Rb2AuI (P4/mmm)

This crystal was modelled from Rb2AuBr (P4/mmm) by replacing Br by I.

Structure relaxed by HSE06 in the program VASP. Also run on that structure: SCAN (GPAW). Relaxed separately: r2SCAN (VASP) and the machine-learned potential PET-OMat-S.

Computing times, on virtual CPUs of a shared AMD EPYC server
Method | k-points | One run
HSE06 (VASP) | 6×6×3 | not given
r2SCAN (VASP) | 7×7×4 | not given
SCAN (GPAW) | 7×7×4 | 3 min on 2 CPUs
HSE12s (VASP) | 4×4×2 | not given
PET-OMat-S | n/a | under 1 s on 1 CPU
One run is the wall time to compute the 4-atom cell from scratch, at fixed geometry with those k-points, plus any analysis of its bands, orbitals and charges, which differs between methods. Semilocal runs correct the energies, forces and stresses of HSE06 (VASP) for a coarse k-mesh, and a single run's time leaves them out.

Spin-orbit coupling is left out of the properties listed below, though the crystal holds I. The formation energy's elemental references include the I2 molecule.

The crystal is tetragonal (P4/mmm). Its primitive cell in extended XYZ format, in Å:
4
Lattice="4.3469 0 0 0 4.3469 0 0 0 8.6705" pbc="T T T"
I 2.173 2.173 4.335
Rb 0 0 2.114
Rb 0 0 6.556
Au 2.173 2.173 0

Band gap (eV): HSE06 gives 1.93, r2SCAN gives 1.91, SCAN gives 2.13
Formation energy (eV/atom): HSE06 gives −0.926, r2SCAN gives −1.051, PET-OMat-S gives −0.916
Volume per atom (Å³): HSE06 gives 40.96, r2SCAN gives 39.28, PET-OMat-S gives 41.52
Bulk modulus (GPa): PET-OMat-S gives 11
Harmonic-mean electron mass (m_e): r2SCAN gives 0.412
Harmonic-mean hole mass (m_e): r2SCAN gives 0.46
Shear modulus (GPa): PET-OMat-S gives 6
Debye temperature from elasticity (K): PET-OMat-S gives 104
Highest TO phonon at Γ (cm⁻¹): r2SCAN gives 92, PET-OMat-S gives 86

In HSE06 the gap is indirect.

At 0 K, PBEsol in the program Quantum ESPRESSO finds no imaginary vibration at the zone centre.